Relaxed structures: CdZn3S2Te2

In CdZn3S2Te2, one Zn atom in 12 (next to 1 S and 3 Te) was replaced by Al, Ga or In. All runs used one cell of 32 atoms, in which the atoms and the lattice relaxed.

CdZn3S2Te2 (R3m), relaxed in SOGGA (VASP):
{"group": "R3m", "cell": {"a": 4.077, "c": 40.761}, "sites": [["Cd", "3a", 0, 0, 0.3724], ["S", "3a", 0, 0, 0.557], ["S", "3a", 0, 0, 0.8182], ["Te", "3a", 0, 0, 0.0724], ["Te", "3a", 0, 0, 0.3051], ["Zn", "3a", 0, 0, 0.1364], ["Zn", "3a", 0, 0, 0.6134], ["Zn", "3a", 0, 0, 0.8751]]}

Al substituting for Zn (next to 1 S and 3 Te) in CdZn3S2Te2 (R3m), 1 in 12, relaxed in r2SCAN (VASP):
{"group": "R3m", "cell": {"a": 8.319, "c": 41.235}, "sites": [["Al", "3a", 0, 0, 0.6126], ["Cd", "3a", 0, 0, 0.3738], ["Cd", "9b", 0.0033, 0.5017, 0.3738], ["S", "3a", 0, 0, 0.5582], ["S", "3a", 0, 0, 0.818], ["S", "9b", 0.1667, 0.3334, 0.8901], ["S", "9b", 0.167, 0.334, 0.1515], ["Te", "3a", 0, 0, 0.0715], ["Te", "3a", 0, 0, 0.3055], ["Te", "9b", 0.0008, 0.5004, 0.0727], ["Te", "9b", 0.167, 0.3341, 0.6378], ["Zn", "3a", 0, 0, 0.1364], ["Zn", "3a", 0, 0, 0.8742], ["Zn", "9b", 0.0001, 0.5001, 0.1373], ["Zn", "9b", 0.009, 0.5045, 0.8744], ["Zn", "9b", 0.1701, 0.3402, 0.9456]]}

Al substituting for Zn (next to 1 S and 3 Te) in CdZn3S2Te2 (R3m), 1 in 12, relaxed in PBEsol (VASP):
{"group": "R3m", "cell": {"a": 8.254, "c": 40.926}, "sites": [["Al", "3a", 0, 0, 0.6126], ["Cd", "3a", 0, 0, 0.3735], ["Cd", "9b", 0.0033, 0.5016, 0.3738], ["S", "3a", 0, 0, 0.5575], ["S", "3a", 0, 0, 0.8178], ["S", "9b", 0.0004, 0.5002, 0.5566], ["S", "9b", 0.1669, 0.3338, 0.1514], ["Te", "3a", 0, 0, 0.0716], ["Te", "3a", 0, 0, 0.3056], ["Te", "9b", 0.0012, 0.5006, 0.0726], ["Te", "9b", 0.1678, 0.3355, 0.6382], ["Zn", "3a", 0, 0, 0.1366], ["Zn", "3a", 0, 0, 0.8743], ["Zn", "9b", 0.0001, 0.5, 0.1374], ["Zn", "9b", 0.008, 0.504, 0.8746], ["Zn", "9b", 0.1697, 0.3395, 0.9456]]}

Al substituting for Zn (next to 1 S and 3 Te) in CdZn3S2Te2 (R3m), 1 in 12, relaxed in SOGGA (VASP):
{"group": "R3m", "cell": {"a": 8.211, "c": 40.793}, "sites": [["Al", "3a", 0, 0, 0.1125], ["Cd", "3a", 0, 0, 0.8733], ["Cd", "9b", 0.0029, 0.5014, 0.8737], ["S", "3a", 0, 0, 0.0573], ["S", "3a", 0, 0, 0.3177], ["S", "9b", 0.0006, 0.5003, 0.0564], ["S", "9b", 0.1669, 0.3338, 0.6514], ["Te", "3a", 0, 0, 0.5719], ["Te", "3a", 0, 0, 0.8055], ["Te", "9b", 0.0013, 0.5006, 0.5728], ["Te", "9b", 0.1681, 0.3362, 0.1383], ["Zn", "3a", 0, 0, 0.3743], ["Zn", "3a", 0, 0, 0.6369], ["Zn", "9b", 0.0073, 0.5036, 0.3747], ["Zn", "9b", 0.1667, 0.3333, 0.9708], ["Zn", "9b", 0.1697, 0.3394, 0.4454]]}

Ga substituting for Zn (next to 1 S and 3 Te) in CdZn3S2Te2 (R3m), 1 in 12, relaxed in r2SCAN (VASP):
{"group": "R3m", "cell": {"a": 8.31, "c": 41.226}, "sites": [["Cd", "3a", 0, 0, 0.1269], ["Cd", "9b", 0.0006, 0.5003, 0.1262], ["Ga", "3a", 0, 0, 0.8861], ["S", "3a", 0, 0, 0.6822], ["S", "3a", 0, 0, 0.9428], ["S", "9b", 0.0008, 0.5004, 0.6819], ["S", "9b", 0.1667, 0.3333, 0.2765], ["Te", "3a", 0, 0, 0.195], ["Te", "3a", 0, 0, 0.4273], ["Te", "9b", 0.0066, 0.5033, 0.1948], ["Te", "9b", 0.1671, 0.3342, 0.7611], ["Zn", "3a", 0, 0, 0.3631], ["Zn", "3a", 0, 0, 0.6258], ["Zn", "9b", 0.0043, 0.5022, 0.8874], ["Zn", "9b", 0.1669, 0.3338, 0.6966], ["Zn", "9b", 0.169, 0.338, 0.9589]]}

Ga substituting for Zn (next to 1 S and 3 Te) in CdZn3S2Te2 (R3m), 1 in 12, relaxed in PBEsol (VASP):
{"group": "R3m", "cell": {"a": 8.246, "c": 40.925}, "sites": [["Cd", "3a", 0, 0, 0.627], ["Cd", "9b", 0.0003, 0.5002, 0.6263], ["Ga", "3a", 0, 0, 0.3857], ["S", "3a", 0, 0, 0.1823], ["S", "3a", 0, 0, 0.4427], ["S", "9b", 0.0008, 0.5004, 0.182], ["S", "9b", 0.1667, 0.3334, 0.7768], ["Te", "3a", 0, 0, 0.6948], ["Te", "3a", 0, 0, 0.9273], ["Te", "9b", 0.0083, 0.5041, 0.6946], ["Te", "9b", 0.1671, 0.3342, 0.2611], ["Zn", "3a", 0, 0, 0.1257], ["Zn", "3a", 0, 0, 0.863], ["Zn", "9b", 0.0049, 0.5025, 0.3877], ["Zn", "9b", 0.1669, 0.3338, 0.1965], ["Zn", "9b", 0.1686, 0.3373, 0.4588]]}

Ga substituting for Zn (next to 1 S and 3 Te) in CdZn3S2Te2 (R3m), 1 in 12, relaxed in SOGGA (VASP):
{"group": "R3m", "cell": {"a": 8.203, "c": 40.793}, "sites": [["Cd", "3a", 0, 0, 0.3729], ["Cd", "9b", 0.1671, 0.3341, 0.7069], ["Ga", "3a", 0, 0, 0.6142], ["S", "3a", 0, 0, 0.5571], ["S", "3a", 0, 0, 0.8176], ["S", "9b", 0.0003, 0.5001, 0.5564], ["S", "9b", 0.1671, 0.3342, 0.1513], ["Te", "3a", 0, 0, 0.073], ["Te", "3a", 0, 0, 0.3052], ["Te", "9b", 0.0009, 0.5004, 0.0724], ["Te", "9b", 0.171, 0.342, 0.6387], ["Zn", "3a", 0, 0, 0.1373], ["Zn", "3a", 0, 0, 0.8743], ["Zn", "9b", 0.0004, 0.5002, 0.137], ["Zn", "9b", 0.0034, 0.5017, 0.8746], ["Zn", "9b", 0.1691, 0.3382, 0.9455]]}

In substituting for Zn (next to 1 S and 3 Te) in CdZn3S2Te2 (R3m), 1 in 12, relaxed in r2SCAN (VASP):
{"group": "R3m", "cell": {"a": 8.353, "c": 41.426}, "sites": [["Cd", "3a", 0, 0, 0.3726], ["Cd", "9b", 0.1669, 0.3338, 0.7083], ["In", "3a", 0, 0, 0.6142], ["S", "3a", 0, 0, 0.5538], ["S", "3a", 0, 0, 0.8178], ["S", "9b", 0.0009, 0.5004, 0.8177], ["S", "9b", 0.1667, 0.3333, 0.89], ["Te", "3a", 0, 0, 0.0731], ["Te", "3a", 0, 0, 0.3046], ["Te", "9b", 0.0031, 0.5016, 0.0723], ["Te", "9b", 0.1773, 0.3545, 0.6401], ["Zn", "3a", 0, 0, 0.1368], ["Zn", "3a", 0, 0, 0.874], ["Zn", "9b", 0.0002, 0.5001, 0.1367], ["Zn", "9b", 0.0059, 0.5029, 0.8737], ["Zn", "9b", 0.1692, 0.3383, 0.9455]]}

In substituting for Zn (next to 1 S and 3 Te) in CdZn3S2Te2 (R3m), 1 in 12, relaxed in PBEsol (VASP):
{"group": "R3m", "cell": {"a": 8.285, "c": 41.122}, "sites": [["Cd", "3a", 0, 0, 0.1275], ["Cd", "9b", 0.0004, 0.5002, 0.1251], ["In", "3a", 0, 0, 0.8852], ["S", "3a", 0, 0, 0.6824], ["S", "3a", 0, 0, 0.9461], ["S", "9b", 0.1667, 0.3334, 0.2769], ["S", "9b", 0.1669, 0.3338, 0.0158], ["Te", "3a", 0, 0, 0.1952], ["Te", "3a", 0, 0, 0.4268], ["Te", "9b", 0.0235, 0.5118, 0.193], ["Te", "9b", 0.1683, 0.3367, 0.761], ["Zn", "3a", 0, 0, 0.363], ["Zn", "3a", 0, 0, 0.6259], ["Zn", "9b", 0.0057, 0.5028, 0.888], ["Zn", "9b", 0.1668, 0.3336, 0.6965], ["Zn", "9b", 0.1691, 0.3383, 0.9595]]}

In substituting for Zn (next to 1 S and 3 Te) in CdZn3S2Te2 (R3m), 1 in 12, relaxed in SOGGA (VASP):
{"group": "R3m", "cell": {"a": 8.241, "c": 40.987}, "sites": [["Cd", "3a", 0, 0, 0.8723], ["Cd", "9b", 0.1669, 0.3339, 0.2082], ["In", "3a", 0, 0, 0.1146], ["S", "3a", 0, 0, 0.0537], ["S", "3a", 0, 0, 0.3176], ["S", "9b", 0.0002, 0.5001, 0.0562], ["S", "9b", 0.0006, 0.5003, 0.3175], ["Te", "3a", 0, 0, 0.5735], ["Te", "3a", 0, 0, 0.8047], ["Te", "9b", 0.0035, 0.5018, 0.5725], ["Te", "9b", 0.1786, 0.3571, 0.1404], ["Zn", "3a", 0, 0, 0.3741], ["Zn", "3a", 0, 0, 0.6372], ["Zn", "9b", 0.0002, 0.5001, 0.637], ["Zn", "9b", 0.0047, 0.5024, 0.3738], ["Zn", "9b", 0.1694, 0.3389, 0.4451]]}
